Relaxed structures: Rb2WCl6

One point defect at a time was put into Rb2WCl6: Cl vacancy; Rb vacancy; W interstitial. The perfect cell has 36 atoms. Its lattice was held, and the atoms relaxed.

Rb2WCl6 (Fm-3m), relaxed in r2SCAN:
{"group": "Fm-3m", "cell": {"a": 9.971}, "sites": [["Cl", "24e", 0, 0, 0.238], ["Rb", "8c", 0.25, 0.25, 0.25], ["W", "4a", 0, 0, 0]]}

A neutral Cl vacancy in Rb2WCl6 (Fm-3m), 36-atom cell, relaxed in r2SCAN:
{"group": "P4mm", "cell": {"a": 9.971, "c": 9.971}, "sites": [["Cl", "1a", 0, 0, 0.2392], ["Cl", "1a", 0, 0, 0.7605], ["Cl", "1b", 0.5, 0.5, 0.7414], ["Cl", "2c", 0, 0.5, 0.2622], ["Cl", "2c", 0, 0.5, 0.74], ["Cl", "4e", 0, 0.2386, 0.9998], ["Cl", "4e", 0, 0.2614, 0.5024], ["Cl", "4f", 0.2394, 0.5, 0.4972], ["Cl", "4f", 0.2675, 0.5, 0.0089], ["Rb", "4d", 0.2404, 0.2404, 0.2537], ["Rb", "4d", 0.2453, 0.2453, 0.7493], ["W", "1a", 0, 0, 0.999], ["W", "1b", 0.5, 0.5, 0.9672], ["W", "2c", 0, 0.5, 0.5017]]}

A neutral Cl vacancy in Rb2WCl6 (Fm-3m), 36-atom cell, relaxed in PBEsol:
{"group": "P4mm", "cell": {"a": 9.853, "c": 9.853}, "sites": [["Cl", "1a", 0, 0, 0.2412], ["Cl", "1a", 0, 0, 0.7599], ["Cl", "1b", 0.5, 0.5, 0.7376], ["Cl", "2c", 0, 0.5, 0.2615], ["Cl", "2c", 0, 0.5, 0.7423], ["Cl", "4e", 0, 0.2401, 0.0006], ["Cl", "4e", 0, 0.2599, 0.5032], ["Cl", "4f", 0.2406, 0.5, 0.4974], ["Cl", "4f", 0.2661, 0.5, 0.0061], ["Rb", "4d", 0.24, 0.24, 0.2542], ["Rb", "4d", 0.2448, 0.2448, 0.7495], ["W", "1a", 0, 0, 0.9997], ["W", "1b", 0.5, 0.5, 0.9651], ["W", "2c", 0, 0.5, 0.5028]]}

A neutral Rb vacancy in Rb2WCl6 (Fm-3m), 36-atom cell, relaxed in r2SCAN:
{"group": "P-43m", "cell": {"a": 9.971}, "sites": [["Cl", "12i", 0.013, 0.2496, 0.7504], ["Cl", "12i", 0.2487, 0.2487, 0.513], ["Rb", "1a", 0, 0, 0], ["Rb", "3c", 0, 0.5, 0.5], ["Rb", "3d", 0, 0, 0.5], ["W", "4e", 0.252, 0.252, 0.748]]}

A neutral Rb vacancy in Rb2WCl6 (Fm-3m), 36-atom cell, relaxed in PBEsol:
{"group": "P-43m", "cell": {"a": 9.853}, "sites": [["Cl", "12i", 0.0118, 0.2499, 0.7501], ["Cl", "12i", 0.249, 0.249, 0.511], ["Rb", "1a", 0, 0, 0], ["Rb", "3c", 0, 0.5, 0.5], ["Rb", "3d", 0, 0, 0.5], ["W", "4e", 0.2523, 0.2523, 0.7477]]}

A neutral W interstitial in Rb2WCl6 (Fm-3m), 36-atom cell, relaxed in r2SCAN:
{"group": "P-1", "cell": {"a": 9.971, "b": 9.971, "c": 9.971, "alpha": 90.0, "beta": 90.0, "gamma": 90.0}, "sites": [["Cl", "2i", 0.0027, 0.7619, 0.0011], ["Cl", "2i", 0.0029, 0.001, 0.7617], ["Cl", "2i", 0.0318, 0.2303, 0.494], ["Cl", "2i", 0.0411, 0.4945, 0.228], ["Cl", "2i", 0.2406, 0.003, 0.0033], ["Cl", "2i", 0.2627, 0.9743, 0.5036], ["Cl", "2i", 0.2637, 0.5033, 0.9674], ["Cl", "2i", 0.2773, 0.5344, 0.5374], ["Cl", "2i", 0.4665, 0.4964, 0.2357], ["Cl", "2i", 0.4724, 0.2365, 0.4968], ["Cl", "2i", 0.4948, 0.9939, 0.2596], ["Cl", "2i", 0.4953, 0.2597, 0.9938], ["Rb", "2i", 0.2566, 0.7601, 0.2388], ["Rb", "2i", 0.2575, 0.2355, 0.7586], ["Rb", "2i", 0.2576, 0.2325, 0.2354], ["Rb", "2i", 0.2795, 0.7769, 0.7751], ["W", "1a", 0, 0, 0], ["W", "1e", 0.5, 0.5, 0], ["W", "1f", 0.5, 0, 0.5], ["W", "2i", 0.053, 0.5665, 0.5715]]}

A neutral W interstitial in Rb2WCl6 (Fm-3m), 36-atom cell, relaxed in PBEsol:
{"group": "P-1", "cell": {"a": 9.853, "b": 9.853, "c": 9.853, "alpha": 90.0, "beta": 90.0, "gamma": 90.0}, "sites": [["Cl", "2i", 0.003, 0.7603, 0.0008], ["Cl", "2i", 0.0031, 0.0016, 0.7602], ["Cl", "2i", 0.0317, 0.2282, 0.494], ["Cl", "2i", 0.0409, 0.4956, 0.226], ["Cl", "2i", 0.2416, 0.0035, 0.0037], ["Cl", "2i", 0.2611, 0.9759, 0.5035], ["Cl", "2i", 0.262, 0.5031, 0.9694], ["Cl", "2i", 0.2788, 0.5346, 0.5366], ["Cl", "2i", 0.468, 0.4966, 0.2375], ["Cl", "2i", 0.4734, 0.2382, 0.4971], ["Cl", "2i", 0.4948, 0.994, 0.2586], ["Cl", "2i", 0.4953, 0.2587, 0.9938], ["Rb", "2i", 0.2565, 0.7601, 0.2391], ["Rb", "2i", 0.2572, 0.236, 0.7586], ["Rb", "2i", 0.2575, 0.2336, 0.2361], ["Rb", "2i", 0.279, 0.7769, 0.7752], ["W", "1a", 0, 0, 0], ["W", "1e", 0.5, 0.5, 0], ["W", "1f", 0.5, 0, 0.5], ["W", "2i", 0.0536, 0.5677, 0.5727]]}
